Computed properties of Zr2TiPd2Ni2As4 (Pm)

The starting structure is a calculated one from the Open Quantum Materials Database.

Method
VASP relaxed the cell in r2SCAN, with PBE PAW potentials (Ti_sv, Ni, As, Zr_sv, Pd), a 450 eV cutoff, Gaussian smearing of 0.02 eV. A copy was also relaxed with PBEsol (VASP) and the machine-learned potential PET-OMat-S+D3(BJ).

Computing times, on virtual CPUs of a shared Intel Xeon server
Method | k-points | One run
r2SCAN (VASP) | 4×7×4 | 3.9 min on 6 CPUs
PBEsol (VASP) | 4×7×4 | 4.3 min on 1 CPU
LAK (VASP) | 4×7×4 | 6.9 min on 4 CPUs
mTASK (VASP) | 4×7×4 | 44 min on 2 CPUs
HSE06 (VASP) | 2×4×2 | 6.7 min on 12 CPUs
HSE12s (VASP) | 2×4×2 | 5.6 min on 12 CPUs
PET-OMat-S+D3(BJ) | n/a | under 1 s on 1 CPU
One run is the wall time to compute the 11-atom cell from scratch, at fixed geometry with those k-points, plus any analysis of its bands, orbitals and charges, which differs between methods.

The properties listed below are for a state with no moment on Ni. Optical values are for the mean permittivity over polarisations, from direct transitions, broadened by 0.1 eV or more, and lack excitons, local fields and phonons. They have a k-mesh of their own (6×10×6), which can leave them a few per cent off.

Structure
The crystal is monoclinic (Pm). Its primitive cell in JSON:
{"lattice_angstrom": [[6.4608, 0.0, 0.0022], [0.0, 3.8362, 0.0], [-0.102, 0.0, 7.3742]], "species": ["Ti", "Ni", "Ni", "As", "As", "As", "As", "Zr", "Zr", "Pd", "Pd"], "fractional": [[0.4891, 0.0, 0.8723], [0.0887, 0.0, 0.6381], [0.8447, 0.5, 0.7482], [0.705, 0.0, 0.5936], [0.2175, 0.0, 0.3371], [0.705, 0.5, 0.0476], [0.2241, 0.5, 0.7844], [0.9996, 0.0, 0.9988], [0.9267, 0.5, 0.3869], [0.6067, 0.0, 0.2646], [0.3099, 0.5, 0.1286]]}

Properties
Property | Method and value
Formation energy (eV/atom) | r2SCAN gives −0.871, PBEsol gives −0.844, PET-OMat-S+D3(BJ) gives −0.807
Volume per atom (Å³) | r2SCAN gives 16.62, PBEsol gives 16.23, PET-OMat-S+D3(BJ) gives 16.22
Reflectance at 589 nm (%) | r2SCAN gives 52.3, PBEsol gives 52.4
Refractive index at 589 nm | r2SCAN gives 3.47, PBEsol gives 3.43

It has no band gap in r2SCAN.

Stability
At 0 K, PBEsol finds no imaginary vibration at the zone centre.